Relaxed structures: Y5PtAu4

Films of Y5PtAu4 with (101) faces were cut to different thicknesses. Each has the bulk's composition, and bare surfaces. Indices refer to the conventional cell of the ordered crystal (P4/mmm). On the cubic axes of the simpler crystal in which Pt and Au aren't told apart, (101) is of the type {510}. The in-plane lattice was held at the bulk's, and all atoms relaxed.

The (101) surface of Y5PtAu4 (P4/mmm), 3.5 Å film, relaxed in r2SCAN:
10
Lattice="18.0222 0 0 0 3.5813 0 0 0 15.812" pbc="T T F"
Y 9.882 0 6.68
Au 1.201 1.791 6.754
Y 3.438 0 6.931
Au 5.669 1.791 7.055
Y 17.318 0 7.906
Pt 8.307 1.791 7.906
Au 10.944 1.791 8.757
Y 13.175 0 8.881
Y 6.731 0 9.132
Au 15.412 1.791 9.058

The (101) surface of Y5PtAu4 (P4/mmm), 3.5 Å film, relaxed in PBEsol:
10
Lattice="17.9098 0 0 0 3.5408 0 0 0 15.812" pbc="T T F"
Y 9.873 0 6.734
Au 1.222 1.77 6.822
Y 3.443 0 6.876
Au 5.664 1.77 6.99
Y 17.21 0 7.906
Pt 8.255 1.77 7.906
Au 10.845 1.77 8.822
Y 13.067 0 8.936
Au 15.287 1.77 8.99
Y 6.637 0 9.078

The (101) surface of Y5PtAu4 (P4/mmm), 6.9 Å film, relaxed in r2SCAN:
20
Lattice="18.0222 0 0 0 3.5813 0 0 0 19.2829" pbc="T T F"
Au 1.534 1.791 6.731
Y 10.078 0 6.906
Au 4.53 1.791 7.053
Y 13.784 0 7.309
Y 17.475 0 7.923
Pt 8.666 1.791 8.422
Au 11.773 1.791 8.497
Y 2.862 0 8.651
Y 6.39 0 8.695
Au 15.417 1.791 8.972
Au 0.492 1.791 10.31
Y 9.519 0 10.588
Y 13.047 0 10.632
Au 4.136 1.791 10.786
Pt 7.243 1.791 10.861
Y 16.456 0 11.36
Y 2.125 0 11.974
Au 11.379 1.791 12.23
Y 5.831 0 12.377
Au 14.375 1.791 12.552

The (101) surface of Y5PtAu4 (P4/mmm), 6.9 Å film, relaxed in PBEsol:
20
Lattice="17.9098 0 0 0 3.5408 0 0 0 19.2829" pbc="T T F"
Au 1.522 1.77 6.752
Y 10.012 0 6.919
Au 4.482 1.77 7.07
Y 13.685 0 7.355
Y 17.354 0 7.923
Pt 8.615 1.77 8.438
Au 11.666 1.77 8.541
Y 2.831 0 8.644
Y 6.331 0 8.704
Au 15.318 1.77 9.017
Au 0.491 1.77 10.266
Y 9.479 0 10.579
Y 12.979 0 10.639
Au 4.144 1.77 10.742
Pt 7.195 1.77 10.845
Y 16.366 0 11.36
Y 2.125 0 11.928
Au 11.328 1.77 12.212
Y 5.798 0 12.364
Au 14.288 1.77 12.531

The (101) surface of Y5PtAu4 (P4/mmm), 13.9 Å film, relaxed in r2SCAN:
40
Lattice="18.0222 0 0 0 3.5813 0 0 0 26.2247" pbc="T T F"
Au 1.422 1.791 6.586
Y 9.837 0 6.769
Au 4.717 1.791 7.214
Y 13.603 0 7.333
Y 17.354 0 7.78
Pt 8.465 1.791 8.366
Y 2.776 0 8.502
Au 11.589 1.791 8.465
Au 15.303 1.791 8.934
Y 6.313 0 9.075
Au 0.541 1.791 9.973
Y 9.65 0 10.258
Y 13.107 0 10.729
Au 4.168 1.791 10.658
Y 16.504 0 11.305
Pt 7.502 1.791 11.312
Y 2.029 0 11.936
Au 11.148 1.791 12.305
Y 5.637 0 12.64
Au 14.523 1.791 12.895
Au 18 1.791 13.329
Y 8.863 0 13.585
Au 3.352 1.791 13.919
Y 12.471 0 14.289
Y 16.019 0 14.92
Pt 6.998 1.791 14.913
Y 1.393 0 15.495
Au 10.332 1.791 15.567
Y 4.85 0 15.966
Au 13.96 1.791 16.252
Y 8.187 0 17.149
Au 17.22 1.791 17.29
Y 11.724 0 17.722
Au 2.911 1.791 17.76
Pt 6.035 1.791 17.859
Y 15.169 0 18.444
Y 0.897 0 18.892
Au 9.783 1.791 19.011
Y 4.663 0 19.456
Au 13.079 1.791 19.639

The (101) surface of Y5PtAu4 (P4/mmm), 13.9 Å film, relaxed in PBEsol:
40
Lattice="17.9098 0 0 0 3.5408 0 0 0 26.2247" pbc="T T F"
Au 1.463 1.77 6.677
Y 9.814 0 6.825
Au 4.613 1.77 7.244
Y 13.534 0 7.44
Y 17.259 0 7.804
Pt 8.428 1.77 8.392
Y 2.754 0 8.583
Au 11.508 1.77 8.563
Y 6.263 0 9.049
Au 15.248 1.77 9.015
Au 0.496 1.77 9.994
Y 9.564 0 10.301
Au 4.195 1.77 10.672
Y 13.014 0 10.775
Pt 7.397 1.77 11.248
Y 16.387 0 11.333
Y 2.029 0 11.921
Au 11.083 1.77 12.329
Y 5.618 0 12.642
Au 14.398 1.77 12.916
Au 0.012 1.77 13.309
Y 8.791 0 13.583
Au 3.326 1.77 13.896
Y 12.381 0 14.304
Y 15.932 0 14.892
Pt 7.012 1.77 14.976
Y 1.395 0 15.45
Au 10.214 1.77 15.553
Y 4.846 0 15.924
Au 13.913 1.77 16.23
Y 8.146 0 17.175
Au 17.071 1.77 17.209
Y 11.656 0 17.642
Au 2.902 1.77 17.662
Pt 5.981 1.77 17.833
Y 15.061 0 18.421
Y 0.876 0 18.785
Au 9.797 1.77 18.98
Y 4.596 0 19.4
Au 12.946 1.77 19.548
